Relaxed structures: Mg2Sc3Pd3

One point defect at a time was put into Mg2Sc3Pd3: Pd-on-Mg antisite; Sc vacancy; Pd-on-Sc antisite. The perfect cell has 32 atoms. Its lattice was held, and the atoms relaxed.

Mg2Sc3Pd3 (P63/mcm), relaxed in r2SCAN:
{"group": "P6_3/mcm", "cell": {"a": 7.932, "c": 5.51}, "sites": [["Mg", "4d", "1/3", "2/3", 0], ["Pd", "6g", 0, 0.3972, 0.75], ["Sc", "6g", 0, 0.2511, 0.25]]}

Mg2Sc3Pd3 (P63/mcm), relaxed in PBEsol:
{"group": "P6_3/mcm", "cell": {"a": 7.885, "c": 5.444}, "sites": [["Mg", "4d", "1/3", "2/3", 0], ["Pd", "6g", 0, 0.3976, 0.75], ["Sc", "6g", 0, 0.2494, 0.25]]}

A neutral Pd-on-Mg antisite in Mg2Sc3Pd3 (P63/mcm), 32-atom cell, relaxed in r2SCAN:
{"group": "P312", "cell": {"a": 7.932, "c": 11.02}, "sites": [["Mg", "1d", "1/3", "2/3", 0.5], ["Mg", "1e", "2/3", "1/3", 0], ["Mg", "1f", "2/3", "1/3", 0.5], ["Mg", "2h", "1/3", "2/3", 0.2396], ["Mg", "2i", "2/3", "1/3", 0.2497], ["Pd", "1c", "1/3", "2/3", 0], ["Pd", "6l", 0.0036, 0.3987, 0.3741], ["Pd", "6l", 0.395, 0.0053, 0.8735], ["Sc", "6l", 0.0052, 0.2611, 0.1216], ["Sc", "6l", 0.2542, 0.0024, 0.6267]]}

A neutral Pd-on-Mg antisite in Mg2Sc3Pd3 (P63/mcm), 32-atom cell, relaxed in PBEsol:
{"group": "P312", "cell": {"a": 7.885, "c": 10.888}, "sites": [["Mg", "1d", "1/3", "2/3", 0.5], ["Mg", "1e", "2/3", "1/3", 0], ["Mg", "1f", "2/3", "1/3", 0.5], ["Mg", "2h", "1/3", "2/3", 0.24], ["Mg", "2i", "2/3", "1/3", 0.2497], ["Pd", "1c", "1/3", "2/3", 0], ["Pd", "6l", 0.0032, 0.3989, 0.3743], ["Pd", "6l", 0.3951, 0.0046, 0.8737], ["Sc", "6l", 0.0052, 0.2601, 0.1218], ["Sc", "6l", 0.2525, 0.0022, 0.6267]]}

A neutral Sc vacancy in Mg2Sc3Pd3 (P63/mcm), 32-atom cell, relaxed in r2SCAN:
{"group": "Amm2", "cell": {"a": 11.02, "b": 13.739, "c": 7.932}, "sites": [["Mg", "8f", 0.1252, 0.1682, 0.5019], ["Mg", "8f", 0.3757, 0.1648, 0.4963], ["Pd", "2a", 0, 0, 0.6066], ["Pd", "2b", 0.5, 0, 0.5998], ["Pd", "4c", 0.2424, 0, 0.399], ["Pd", "4d", 0, 0.1987, 0.2002], ["Pd", "4e", 0.5, 0.2007, 0.1944], ["Pd", "8f", 0.2515, 0.1967, 0.8041], ["Sc", "2a", 0, 0, 0.2544], ["Sc", "4c", 0.246, 0, 0.7439], ["Sc", "4d", 0, 0.1264, 0.8775], ["Sc", "4e", 0.5, 0.1294, 0.8632], ["Sc", "8f", 0.25, 0.1276, 0.1309]]}

A neutral Sc vacancy in Mg2Sc3Pd3 (P63/mcm), 32-atom cell, relaxed in PBEsol:
{"group": "Amm2", "cell": {"a": 10.888, "b": 13.657, "c": 7.885}, "sites": [["Mg", "8f", 0.1243, 0.1641, 0.4956], ["Mg", "8f", 0.3748, 0.1685, 0.5022], ["Pd", "2a", 0, 0, 0.6006], ["Pd", "2b", 0.5, 0, 0.6057], ["Pd", "4c", 0.2594, 0, 0.3996], ["Pd", "4d", 0, 0.2011, 0.1939], ["Pd", "4e", 0.5, 0.1987, 0.2006], ["Pd", "8f", 0.2485, 0.1971, 0.8037], ["Sc", "2b", 0.5, 0, 0.2524], ["Sc", "4c", 0.2534, 0, 0.7454], ["Sc", "4d", 0, 0.1286, 0.8648], ["Sc", "4e", 0.5, 0.1255, 0.8779], ["Sc", "8f", 0.2492, 0.1267, 0.1302]]}

A neutral Pd-on-Sc antisite in Mg2Sc3Pd3 (P63/mcm), 32-atom cell, relaxed in r2SCAN:
{"group": "Amm2", "cell": {"a": 11.02, "b": 13.739, "c": 7.932}, "sites": [["Mg", "8f", 0.126, 0.1667, 0.5017], ["Mg", "8f", 0.3764, 0.1671, 0.5022], ["Pd", "2a", 0, 0, 0.6078], ["Pd", "2b", 0.5, 0, 0.1619], ["Pd", "2b", 0.5, 0, 0.5921], ["Pd", "4c", 0.259, 0, 0.4001], ["Pd", "4d", 0, 0.1988, 0.2016], ["Pd", "4e", 0.5, 0.2045, 0.202], ["Pd", "8f", 0.2512, 0.1967, 0.8065], ["Sc", "2a", 0, 0, 0.2574], ["Sc", "4c", 0.2429, 0, 0.7438], ["Sc", "4d", 0, 0.1276, 0.8803], ["Sc", "4e", 0.5, 0.1215, 0.8757], ["Sc", "8f", 0.2578, 0.1245, 0.133]]}

A neutral Pd-on-Sc antisite in Mg2Sc3Pd3 (P63/mcm), 32-atom cell, relaxed in PBEsol:
{"group": "Amm2", "cell": {"a": 10.888, "b": 13.657, "c": 7.885}, "sites": [["Mg", "8f", 0.1235, 0.1666, 0.5008], ["Mg", "8f", 0.374, 0.1668, 0.5017], ["Pd", "2a", 0, 0, 0.1721], ["Pd", "2a", 0, 0, 0.5927], ["Pd", "2b", 0.5, 0, 0.6068], ["Pd", "4c", 0.2417, 0, 0.4], ["Pd", "4d", 0, 0.2048, 0.2009], ["Pd", "4e", 0.5, 0.199, 0.2016], ["Pd", "8f", 0.2485, 0.1969, 0.8057], ["Sc", "2b", 0.5, 0, 0.2557], ["Sc", "4c", 0.2562, 0, 0.7451], ["Sc", "4d", 0, 0.1209, 0.8775], ["Sc", "4e", 0.5, 0.1268, 0.8803], ["Sc", "8f", 0.2422, 0.124, 0.1323]]}
